Relaxed structures: CdZn6Te7

The amount of Cl in CdZn6Te7 was varied, by putting it in place of one Te atom (site 6 of 7) in cells of 42 and 14 atoms. In each cell the atoms and the lattice relaxed.

CdZn6Te7 (R3m), relaxed in r2SCAN+D4:
{"group": "R3m", "cell": {"a": 4.343, "c": 74.812}, "sites": [["Cd", "3a", 0, 0, 0.3579], ["Te", "3a", 0, 0, 0.1089], ["Te", "3a", 0, 0, 0.2491], ["Te", "3a", 0, 0, 0.3954], ["Te", "3a", 0, 0, 0.5357], ["Te", "3a", 0, 0, 0.6757], ["Te", "3a", 0, 0, 0.8223], ["Te", "3a", 0, 0, 0.9625], ["Zn", "3a", 0, 0, 0.0736], ["Zn", "3a", 0, 0, 0.2138], ["Zn", "3a", 0, 0, 0.5004], ["Zn", "3a", 0, 0, 0.6405], ["Zn", "3a", 0, 0, 0.787], ["Zn", "3a", 0, 0, 0.9272]]}

Cl substituting for Te (site 6 of 7) in CdZn6Te7 (R3m), 4.76% Cl, relaxed in r2SCAN:
42
Lattice="-6.5486 3.7809 -0.0025 6.5492 3.7818 0.0012 2.1757 -1.2562 -25.0011" pbc="T T T"
Te 0.03 0.024 -24.31
Te 2.179 3.746 -24.31
Te -2.226 3.808 -24.307
Cd -2.187 1.265 -23.233
Cd -0.005 5.046 -23.233
Cd 2.173 1.268 -23.027
Te 0.005 5.048 -20.398
Te 4.364 5.037 -20.396
Cl 2.202 1.251 -20.187
Zn 4.402 2.539 -19.481
Zn -0.057 2.556 -19.479
Zn 2.188 6.265 -19.483
Te -4.362 2.54 -16.865
Te 0.02 2.511 -16.864
Te 4.352 2.511 -16.863
Zn -2.167 3.773 -16.001
Zn 2.186 3.798 -16.002
Zn 6.538 3.773 -16.001
Te -2.177 3.779 -13.361
Te 2.187 3.784 -13.36
Te 6.55 3.78 -13.359
Zn -2.18 1.26 -12.485
Zn 2.186 1.261 -12.49
Zn 0.004 5.042 -12.485
Te -2.181 1.26 -9.844
Te 2.186 1.261 -9.845
Te 0.003 5.042 -9.844
Zn -4.363 2.522 -8.982
Zn 0.002 2.521 -8.979
Zn 4.368 2.521 -8.979
Te -4.364 2.521 -6.333
Te 0.001 2.522 -6.331
Te 4.368 2.522 -6.331
Zn 0.001 0 -5.468
Zn -2.183 3.783 -5.469
Zn 2.185 3.782 -5.468
Te 0.003 -0.001 -2.815
Te -2.181 3.782 -2.816
Te 2.187 3.782 -2.815
Zn -2.175 1.264 -1.971
Zn 2.18 1.264 -1.966
Zn 0.003 5.035 -1.971

Cl substituting for Te (site 6 of 7) in CdZn6Te7 (R3m), 4.76% Cl, relaxed in PBEsol:
42
Lattice="-6.4966 3.7508 -0.0017 6.4983 3.7537 0.0008 2.1607 -1.2475 -24.7674" pbc="T T T"
Te 0.031 0.019 -24.073
Te 2.167 3.719 -24.073
Te -2.198 3.772 -24.072
Cd -2.166 1.253 -23.002
Cd 0 5.005 -23.002
Cd 2.162 1.255 -22.829
Te 0.005 5.007 -20.206
Te 4.332 5 -20.205
Cl 2.169 1.251 -20.041
Zn -0.033 2.522 -19.309
Zn 4.354 2.514 -19.311
Zn 2.17 6.232 -19.312
Te -4.329 2.523 -16.709
Te 0.021 2.491 -16.707
Te 4.315 2.492 -16.708
Zn -2.149 3.744 -15.855
Zn 6.484 3.745 -15.854
Zn 2.168 3.771 -15.855
Te -2.158 3.749 -13.234
Te 2.171 3.756 -13.234
Te 6.499 3.751 -13.233
Zn -2.162 1.25 -12.371
Zn 2.169 1.251 -12.379
Zn 0.004 5.003 -12.371
Te 2.17 1.25 -9.752
Te -2.162 1.249 -9.749
Te 0.005 5.002 -9.749
Zn -4.327 2.501 -8.899
Zn 0.004 2.501 -8.894
Zn 4.335 2.501 -8.897
Te -4.327 2.5 -6.269
Te 0.004 2.501 -6.265
Te 4.336 2.502 -6.267
Zn 0.003 -0.002 -5.416
Zn -2.163 3.752 -5.417
Zn 2.171 3.753 -5.416
Te 6.503 3.749 -2.78
Te -2.162 3.752 -2.782
Te 2.175 3.753 -2.78
Zn -2.153 1.254 -1.946
Zn 2.163 1.255 -1.945
Zn 0.006 4.993 -1.946

Cl substituting for Te (site 6 of 7) in CdZn6Te7 (R3m), 4.76% Cl, relaxed in r2SCAN+D4:
42
Lattice="-6.5191 3.7638 -0.0021 6.5201 3.7656 0.001 2.1671 -1.2512 -24.8873" pbc="T T T"
Te 0.038 0.028 -24.199
Te 2.17 3.72 -24.199
Te -2.221 3.794 -24.196
Cd -2.177 1.259 -23.13
Cd -0.003 5.023 -23.13
Cd 2.165 1.261 -22.894
Te 0.005 5.023 -20.307
Te 4.348 5.017 -20.306
Cl 2.178 1.254 -20.086
Zn -0.042 2.536 -19.397
Zn 4.386 2.53 -19.394
Zn 2.178 6.233 -19.395
Te -4.343 2.529 -16.788
Te 0.02 2.5 -16.789
Te 4.332 2.5 -16.786
Zn -2.156 3.756 -15.932
Zn 2.176 3.782 -15.931
Zn 6.508 3.758 -15.93
Te -2.166 3.762 -13.301
Te 2.178 3.767 -13.3
Te 6.521 3.763 -13.298
Zn -2.17 1.254 -12.43
Zn 2.177 1.255 -12.435
Zn 0.004 5.019 -12.43
Te -2.17 1.254 -9.799
Te 2.177 1.255 -9.801
Te 0.004 5.019 -9.799
Zn -4.343 2.51 -8.942
Zn 0.003 2.51 -8.938
Zn 4.349 2.51 -8.94
Te -4.343 2.509 -6.304
Te 0.002 2.51 -6.301
Te 4.349 2.51 -6.302
Zn 0.002 0 -5.443
Zn -2.172 3.766 -5.444
Zn 2.177 3.766 -5.443
Te -2.172 3.765 -2.802
Te 2.18 3.766 -2.801
Te 6.524 3.762 -2.8
Zn -2.163 1.259 -1.961
Zn 2.169 1.259 -1.957
Zn 0.003 5.011 -1.961

Cl substituting for Te (site 6 of 7) in CdZn6Te7 (R3m), 14.3% Cl, relaxed in r2SCAN:
14
Lattice="4.383 0 0 -2.1915 3.7958 0 0 -2.5305 24.556" pbc="T T T"
Te 2.191 1.265 0.858
Cd 0 2.53 1.96
Cl 0 2.531 4.586
Zn 0 0 5.172
Te 0 0 7.864
Zn 2.191 1.265 8.732
Te 2.191 1.265 11.391
Zn 0 2.531 12.24
Te 2.191 -1.265 14.899
Zn 0 0 15.744
Te 0 0 18.405
Zn 2.191 1.265 19.248
Te 2.191 1.265 21.913
Zn 2.191 -1.265 22.742

Cl substituting for Te (site 6 of 7) in CdZn6Te7 (R3m), 14.3% Cl, relaxed in PBEsol:
14
Lattice="4.3465 0 0 -2.1733 3.7642 0 0 -2.5095 24.3788" pbc="T T T"
Te 2.173 1.255 0.844
Cd 0 2.509 1.933
Cl 0 2.509 4.541
Zn 0 0 5.146
Te 0 0 7.816
Zn 2.173 1.255 8.678
Te 2.173 1.255 11.313
Zn 0 2.509 12.157
Te 2.173 -1.255 14.794
Zn 0 0 15.632
Te 0 0 18.272
Zn 2.173 1.255 19.108
Te 2.173 1.255 21.752
Zn 2.173 -1.255 22.571

Cl substituting for Te (site 6 of 7) in CdZn6Te7 (R3m), 14.3% Cl, relaxed in r2SCAN+D4:
14
Lattice="4.3631 0 0 -2.1816 3.7786 0 0 -2.5191 24.4048" pbc="T T T"
Te 2.182 1.26 0.864
Cd 0 2.519 1.971
Cl 0 2.519 4.581
Zn 0 0 5.116
Te 0 0 7.8
Zn 2.182 1.26 8.662
Te 2.182 1.26 11.311
Zn 0 2.519 12.155
Te 2.182 -1.26 14.804
Zn 0 0 15.644
Te 0 0 18.294
Zn 2.182 1.26 19.133
Te 2.182 1.26 21.784
Zn 2.182 -1.26 22.613
